Relaxed structures: V2AlC

The amount of Cr in V2AlC was varied, by putting it in place of one Al atom in cells of 32 and 16 atoms. In each cell the atoms and the lattice relaxed.

Cr substituting for Al in V2AlC (P63/mmc), 12.5% Cr, spin-polarized, relaxed in PBEsol (our DFT code):
{"group": "P-6m2", "cell": {"a": 5.738, "c": 13.043}, "sites": [["Al", "1f", "2/3", "1/3", 0.5], ["Al", "3j", 0.002, 0.501, 0], ["Al", "3k", 0.1666, 0.3331, 0.5], ["C", "2h", "1/3", "2/3", 0.25], ["C", "6n", 0.3342, 0.1671, 0.2496], ["Cr", "1a", 0, 0, 0], ["V", "2g", 0, 0, 0.3346], ["V", "2i", "2/3", "1/3", 0.1652], ["V", "6n", 0, 0.5, 0.3354], ["V", "6n", 0.166, 0.3321, 0.1644]]}

Cr substituting for Al in V2AlC (P63/mmc), 12.5% Cr, spin-polarized, relaxed in HSE06 (our DFT code) (doubtful):
{"group": "P-6m2", "cell": {"a": 5.742, "c": 13.09}, "sites": [["Al", "1f", "2/3", "1/3", 0.5], ["Al", "3j", 0.0004, 0.5002, 0], ["Al", "3k", 0.1662, 0.3323, 0.5], ["C", "2h", "1/3", "2/3", 0.2529], ["C", "6n", 0.3344, 0.1672, 0.2508], ["Cr", "1a", 0, 0, 0], ["V", "2g", 0, 0, 0.3352], ["V", "2i", "2/3", "1/3", 0.1667], ["V", "6n", 0.1688, 0.3376, 0.1676], ["V", "6n", 0.5006, 0.0013, 0.337]]}

Cr substituting for Al in V2AlC (P63/mmc), 25% Cr, relaxed in PBEsol (our DFT code):
16
Lattice="2.8914 0 0 -1.4457 2.4536 0 0 0 25.8124" pbc="T T T"
C -0.012 0.051 0.128
V 1.434 0.873 1.29
Cr -0.012 0.938 3.239
V 1.434 0.873 5.188
C -0.012 0.051 6.351
V -0.012 1.688 7.452
Al 1.434 0.889 9.608
V -0.012 1.687 11.762
C -0.012 0.045 12.877
V 1.434 0.858 13.992
Al -0.012 1.658 16.145
V 1.434 0.858 18.299
C -0.012 0.045 19.414
V -0.012 1.687 20.529
Al 1.434 0.889 22.683
V -0.012 1.688 24.838

Cr substituting for Al in V2AlC (P63/mmc), 25% Cr, relaxed in HSE06 (our DFT code):
16
Lattice="2.8834 0 0 -1.4417 2.44 0 0 0 25.8253" pbc="T T T"
C -0.012 0.055 0.112
V 1.43 0.877 1.286
Cr -0.012 0.919 3.241
V 1.43 0.877 5.196
C -0.012 0.055 6.37
V -0.012 1.678 7.467
Al 1.43 0.889 9.618
V -0.012 1.677 11.762
C -0.012 0.043 12.886
V 1.43 0.848 14.011
Al -0.012 1.642 16.154
V 1.43 0.848 18.296
C -0.012 0.043 19.421
V -0.012 1.677 20.545
Al 1.43 0.889 22.689
V -0.012 1.678 24.84

Cr substituting for Al in V2AlC (P63/mmc), 25% Cr, relaxed in LDA (SIESTA):
16
Lattice="2.8751 0 0 -1.4375 2.4395 0 0 0 25.6154" pbc="T T T"
C -0.012 0.052 0.133
V 1.426 0.87 1.295
Cr -0.012 0.934 3.215
V 1.426 0.87 5.134
C -0.012 0.052 6.296
V -0.012 1.68 7.397
Al 1.426 0.884 9.531
V -0.012 1.676 11.662
C -0.012 0.044 12.777
V 1.426 0.851 13.891
Al -0.012 1.647 16.022
V 1.426 0.851 18.153
C -0.012 0.044 19.268
V -0.012 1.676 20.383
Al 1.426 0.884 22.514
V -0.012 1.68 24.648
